Relaxed structures: AgMg2AlTe4

In AgMg2AlTe4 at 1.5 GPa, every Ag atom was replaced by Li, Na or Au. Each began in the structure of AgMg2AlTe4, and the atoms and the lattice relaxed at 1.5 GPa within its symmetry.

AgMg2AlTe4 (I-42m), at 1.5 GPa, relaxed in PBEsol (our DFT code):
{"group": "I-42m", "cell": {"a": 6.296, "c": 12.333}, "sites": [["Ag", "2a", 0, 0, 0], ["Al", "2b", 0, 0, 0.5], ["Mg", "4d", 0, 0.5, 0.25], ["Te", "8i", 0.2407, 0.2407, 0.6198]]}

AgMg2AlTe4 (I-42m), at 1.5 GPa, relaxed in rev-vdW-DF2 (VASP):
{"group": "I-42m", "cell": {"a": 6.354, "c": 12.354}, "sites": [["Ag", "2a", 0, 0, 0], ["Al", "2b", 0, 0, 0.5], ["Mg", "4d", 0, 0.5, 0.25], ["Te", "8i", 0.2395, 0.2395, 0.6209]]}

AgMg2AlTe4 (I-42m), at 1.5 GPa, relaxed in r2SCAN (our DFT code):
{"group": "I-42m", "cell": {"a": 6.363, "c": 12.33}, "sites": [["Ag", "2a", 0, 0, 0], ["Al", "2b", 0, 0, 0.5], ["Mg", "4d", 0, 0.5, 0.25], ["Te", "8i", 0.2379, 0.2379, 0.6209]]}

LiMg2AlTe4 (I-42m), at 1.5 GPa, relaxed in PBEsol (our DFT code):
{"group": "I-42m", "cell": {"a": 6.302, "c": 12.159}, "sites": [["Al", "2b", 0, 0, 0.5], ["Li", "2a", 0, 0, 0], ["Mg", "4d", 0, 0.5, 0.25], ["Te", "8i", 0.2438, 0.2438, 0.6177]]}

LiMg2AlTe4 (I-42m), at 1.5 GPa, relaxed in r2SCAN (our DFT code):
{"group": "I-42m", "cell": {"a": 6.344, "c": 12.23}, "sites": [["Al", "2b", 0, 0, 0.5], ["Li", "2a", 0, 0, 0], ["Mg", "4d", 0, 0.5, 0.25], ["Te", "8i", 0.2417, 0.2417, 0.6186]]}

NaMg2AlTe4 (I-42m), at 1.5 GPa, relaxed in PBEsol (our DFT code):
{"group": "I-42m", "cell": {"a": 6.873, "c": 10.669}, "sites": [["Al", "2b", 0, 0, 0.5], ["Mg", "4d", 0, 0.5, 0.25], ["Na", "2a", 0, 0, 0], ["Te", "8i", 0.2257, 0.2257, 0.6278]]}

NaMg2AlTe4 (I-42m), at 1.5 GPa, relaxed in r2SCAN (our DFT code) (doubtful: it relaxed to a cell whose proportions differ from the given one's by over 8%):
{"group": "I-42m", "cell": {"a": 6.717, "c": 11.536}, "sites": [["Al", "2b", 0, 0, 0.5], ["Mg", "4d", 0, 0.5, 0.25], ["Na", "2a", 0, 0, 0], ["Te", "8i", 0.2258, 0.2258, 0.6266]]}

AuMg2AlTe4 (I-42m), at 1.5 GPa, relaxed in PBEsol (our DFT code):
{"group": "I-42m", "cell": {"a": 6.255, "c": 12.41}, "sites": [["Al", "2b", 0, 0, 0.5], ["Au", "2a", 0, 0, 0], ["Mg", "4d", 0, 0.5, 0.25], ["Te", "8i", 0.2426, 0.2426, 0.6192]]}

AuMg2AlTe4 (I-42m), at 1.5 GPa, relaxed in rev-vdW-DF2 (VASP):
{"group": "I-42m", "cell": {"a": 6.311, "c": 12.428}, "sites": [["Al", "2b", 0, 0, 0.5], ["Au", "2a", 0, 0, 0], ["Mg", "4d", 0, 0.5, 0.25], ["Te", "8i", 0.2414, 0.2414, 0.6203]]}

AuMg2AlTe4 (I-42m), at 1.5 GPa, relaxed in r2SCAN (our DFT code):
{"group": "I-42m", "cell": {"a": 6.305, "c": 12.418}, "sites": [["Al", "2b", 0, 0, 0.5], ["Au", "2a", 0, 0, 0], ["Mg", "4d", 0, 0.5, 0.25], ["Te", "8i", 0.2406, 0.2406, 0.6199]]}
